Relaxed structures: NbW2Al

The Al and Nb atoms of NbW2Al were arranged in different patterns on the sites that they share. All patterns used one cell of 16 atoms with 8 of these sites, and the atoms and the lattice relaxed.

NbW2Al (I4/mmm), relaxed in r2SCAN:
{"group": "I4/mmm", "cell": {"a": 4.501, "c": 6.323}, "sites": [["Al", "2b", 0, 0, 0.5], ["Nb", "2a", 0, 0, 0], ["W", "4d", 0, 0.5, 0.25]]}

NbW2Al (I4/mmm), relaxed in PBEsol:
{"group": "I4/mmm", "cell": {"a": 4.477, "c": 6.298}, "sites": [["Al", "2b", 0, 0, 0.5], ["Nb", "2a", 0, 0, 0], ["W", "4d", 0, 0.5, 0.25]]}

NbW2Al (I4/mmm), relaxed in r2SCAN+SOC:
{"group": "I4/mmm", "cell": {"a": 4.516, "c": 6.29}, "sites": [["Al", "2b", 0, 0, 0.5], ["Nb", "2a", 0, 0, 0], ["W", "4d", 0, 0.5, 0.25]]}

NbW2Al (P4/mmm), P4/mmm order with 67% unlike pairs, relaxed in r2SCAN:
{"group": "P4/mmm", "cell": {"a": 4.299, "c": 3.48}, "sites": [["Al", "1a", 0, 0, 0], ["Nb", "1c", 0.5, 0.5, 0], ["W", "2e", 0, 0.5, 0.5]]}

NbW2Al (P4/mmm), P4/mmm order with 67% unlike pairs, relaxed in PBEsol:
{"group": "P4/mmm", "cell": {"a": 4.296, "c": 3.428}, "sites": [["Al", "1a", 0, 0, 0], ["Nb", "1c", 0.5, 0.5, 0], ["W", "2e", 0, 0.5, 0.5]]}

NbW2Al (P4/mmm), P4/mmm order with 67% unlike pairs, relaxed in r2SCAN+SOC:
{"group": "P4/mmm", "cell": {"a": 4.305, "c": 3.472}, "sites": [["Al", "1a", 0, 0, 0], ["Nb", "1c", 0.5, 0.5, 0], ["W", "2e", 0, 0.5, 0.5]]}

NbW2Al (I41/amd), relaxed in PBEsol:
{"group": "I4_1/amd", "origin": 2, "cell": {"a": 6.461, "c": 12.166}, "sites": [["Al", "8e", 0, 0.25, 0.7514], ["Nb", "8e", 0, 0.25, 0.2444], ["W", "16g", 0.2484, 0.0016, 0.375]]}

NbW2Al (I41/amd), relaxed in r2SCAN+SOC:
{"group": "I4_1/amd", "origin": 2, "cell": {"a": 6.487, "c": 12.265}, "sites": [["Al", "8e", 0, 0.25, 0.751], ["Nb", "8e", 0, 0.25, 0.2448], ["W", "16g", 0.2496, 0.0004, 0.375]]}

NbW2Al (P4/mmm), P4/mmm order with 33% unlike pairs, relaxed in r2SCAN:
{"group": "P4/mmm", "cell": {"a": 3.355, "c": 5.765}, "sites": [["Al", "1b", 0, 0, 0.5], ["Nb", "1a", 0, 0, 0], ["W", "2h", 0.5, 0.5, 0.2682]]}

NbW2Al (P4/mmm), P4/mmm order with 33% unlike pairs, relaxed in PBEsol:
{"group": "P4/mmm", "cell": {"a": 3.335, "c": 5.736}, "sites": [["Al", "1b", 0, 0, 0.5], ["Nb", "1a", 0, 0, 0], ["W", "2h", 0.5, 0.5, 0.2658]]}

NbW2Al (P4/mmm), P4/mmm order with 33% unlike pairs, relaxed in r2SCAN+SOC:
{"group": "P4/mmm", "cell": {"a": 3.351, "c": 5.777}, "sites": [["Al", "1b", 0, 0, 0.5], ["Nb", "1a", 0, 0, 0], ["W", "2h", 0.5, 0.5, 0.2664]]}
